Relaxed structures: In2Al5As4Sb3

In In2Al5As4Sb3, every Sb atom was replaced by P or Bi. Each began in the structure of In2Al5As4Sb3, and the atoms and the lattice relaxed within its symmetry.

In2Al5As4P3 (R3m), relaxed in r2SCAN (our DFT code):
{"group": "R3m", "cell": {"a": 4.035, "c": 69.421}, "sites": [["Al", "3a", 0, 0, 0.1428], ["Al", "3a", 0, 0, 0.2845], ["Al", "3a", 0, 0, 0.4291], ["Al", "3a", 0, 0, 0.7153], ["Al", "3a", 0, 0, 0.8566], ["As", "3a", 0, 0, 0.1782], ["As", "3a", 0, 0, 0.3196], ["As", "3a", 0, 0, 0.4645], ["As", "3a", 0, 0, 0.7507], ["In", "3a", 0, 0, 0.0015], ["In", "3a", 0, 0, 0.5707], ["P", "3a", 0, 0, 0.0384], ["P", "3a", 0, 0, 0.6076], ["P", "3a", 0, 0, 0.8905]]}

In2Al5As4P3 (R3m), relaxed in PBEsol (our DFT code):
{"group": "R3m", "cell": {"a": 4.028, "c": 69.244}, "sites": [["Al", "3a", 0, 0, 0.1429], ["Al", "3a", 0, 0, 0.2844], ["Al", "3a", 0, 0, 0.429], ["Al", "3a", 0, 0, 0.7151], ["Al", "3a", 0, 0, 0.8567], ["As", "3a", 0, 0, 0.1784], ["As", "3a", 0, 0, 0.3196], ["As", "3a", 0, 0, 0.4645], ["As", "3a", 0, 0, 0.7506], ["In", "3a", 0, 0, 0.0015], ["In", "3a", 0, 0, 0.5708], ["P", "3a", 0, 0, 0.0383], ["P", "3a", 0, 0, 0.6076], ["P", "3a", 0, 0, 0.8907]]}

In2Al5As4P3 (R3m), relaxed in LDA (CP2K):
{"group": "R3m", "cell": {"a": 4.0, "c": 68.759}, "sites": [["Al", "3a", 0, 0, 0.1429], ["Al", "3a", 0, 0, 0.2844], ["Al", "3a", 0, 0, 0.429], ["Al", "3a", 0, 0, 0.7151], ["Al", "3a", 0, 0, 0.8566], ["As", "3a", 0, 0, 0.1783], ["As", "3a", 0, 0, 0.3196], ["As", "3a", 0, 0, 0.4645], ["As", "3a", 0, 0, 0.7506], ["In", "3a", 0, 0, 0.0016], ["In", "3a", 0, 0, 0.5708], ["P", "3a", 0, 0, 0.0383], ["P", "3a", 0, 0, 0.6077], ["P", "3a", 0, 0, 0.8906]]}

In2Al5As4Bi3 (R3m), relaxed in r2SCAN (our DFT code):
{"group": "R3m", "cell": {"a": 4.295, "c": 74.202}, "sites": [["Al", "3a", 0, 0, 0.1508], ["Al", "3a", 0, 0, 0.2792], ["Al", "3a", 0, 0, 0.5697], ["Al", "3a", 0, 0, 0.7106], ["Al", "3a", 0, 0, 0.8602], ["As", "3a", 0, 0, 0.2459], ["As", "3a", 0, 0, 0.5364], ["As", "3a", 0, 0, 0.6776], ["As", "3a", 0, 0, 0.8269], ["Bi", "3a", 0, 0, 0.1139], ["Bi", "3a", 0, 0, 0.391], ["Bi", "3a", 0, 0, 0.9596], ["In", "3a", 0, 0, 0.4297], ["In", "3a", 0, 0, 0.9986]]}

In2Al5As4Bi3 (R3m), relaxed in PBEsol (our DFT code):
{"group": "R3m", "cell": {"a": 4.282, "c": 74.041}, "sites": [["Al", "3a", 0, 0, 0.1396], ["Al", "3a", 0, 0, 0.2896], ["Al", "3a", 0, 0, 0.4303], ["Al", "3a", 0, 0, 0.721], ["Al", "3a", 0, 0, 0.8488], ["As", "3a", 0, 0, 0.1731], ["As", "3a", 0, 0, 0.3226], ["As", "3a", 0, 0, 0.4636], ["As", "3a", 0, 0, 0.7542], ["Bi", "3a", 0, 0, 0.0404], ["Bi", "3a", 0, 0, 0.609], ["Bi", "3a", 0, 0, 0.8859], ["In", "3a", 0, 0, 0.0015], ["In", "3a", 0, 0, 0.5704]]}

In2Al5As4Bi3 (R3m), relaxed in LDA (CP2K):
{"group": "R3m", "cell": {"a": 4.247, "c": 73.26}, "sites": [["Al", "3a", 0, 0, 0.1398], ["Al", "3a", 0, 0, 0.2893], ["Al", "3a", 0, 0, 0.4302], ["Al", "3a", 0, 0, 0.7206], ["Al", "3a", 0, 0, 0.8492], ["As", "3a", 0, 0, 0.1733], ["As", "3a", 0, 0, 0.3224], ["As", "3a", 0, 0, 0.4636], ["As", "3a", 0, 0, 0.754], ["Bi", "3a", 0, 0, 0.0403], ["Bi", "3a", 0, 0, 0.609], ["Bi", "3a", 0, 0, 0.8862], ["In", "3a", 0, 0, 0.0015], ["In", "3a", 0, 0, 0.5704]]}

In2Al5As4Bi3 (R3m), held on the lattice of In2Al5As4Sb3, relaxed in r2SCAN (our DFT code):
{"group": "R3m", "cell": {"a": 4.246, "c": 72.987}, "sites": [["Al", "3a", 0, 0, 0.151], ["Al", "3a", 0, 0, 0.2791], ["Al", "3a", 0, 0, 0.5697], ["Al", "3a", 0, 0, 0.7106], ["Al", "3a", 0, 0, 0.8603], ["As", "3a", 0, 0, 0.2457], ["As", "3a", 0, 0, 0.5363], ["As", "3a", 0, 0, 0.6775], ["As", "3a", 0, 0, 0.8268], ["Bi", "3a", 0, 0, 0.1141], ["Bi", "3a", 0, 0, 0.391], ["Bi", "3a", 0, 0, 0.9596], ["In", "3a", 0, 0, 0.4297], ["In", "3a", 0, 0, 0.9985]]}

In2Al5As4Bi3 (R3m), held on the lattice of In2Al5As4Sb3, relaxed in PBEsol (our DFT code):
{"group": "R3m", "cell": {"a": 4.237, "c": 72.731}, "sites": [["Al", "3a", 0, 0, 0.1516], ["Al", "3a", 0, 0, 0.2789], ["Al", "3a", 0, 0, 0.5697], ["Al", "3a", 0, 0, 0.7105], ["Al", "3a", 0, 0, 0.8606], ["As", "3a", 0, 0, 0.2454], ["As", "3a", 0, 0, 0.5362], ["As", "3a", 0, 0, 0.6773], ["As", "3a", 0, 0, 0.8269], ["Bi", "3a", 0, 0, 0.1144], ["Bi", "3a", 0, 0, 0.3911], ["Bi", "3a", 0, 0, 0.9595], ["In", "3a", 0, 0, 0.4297], ["In", "3a", 0, 0, 0.9984]]}

In2Al5As4Bi3 (R3m), held on the lattice of In2Al5As4Sb3, relaxed in LDA (CP2K):
{"group": "R3m", "cell": {"a": 4.205, "c": 72.135}, "sites": [["Al", "3a", 0, 0, 0.1511], ["Al", "3a", 0, 0, 0.2793], ["Al", "3a", 0, 0, 0.5698], ["Al", "3a", 0, 0, 0.7107], ["Al", "3a", 0, 0, 0.8604], ["As", "3a", 0, 0, 0.2457], ["As", "3a", 0, 0, 0.5362], ["As", "3a", 0, 0, 0.6775], ["As", "3a", 0, 0, 0.8267], ["Bi", "3a", 0, 0, 0.114], ["Bi", "3a", 0, 0, 0.391], ["Bi", "3a", 0, 0, 0.9595], ["In", "3a", 0, 0, 0.4297], ["In", "3a", 0, 0, 0.9985]]}
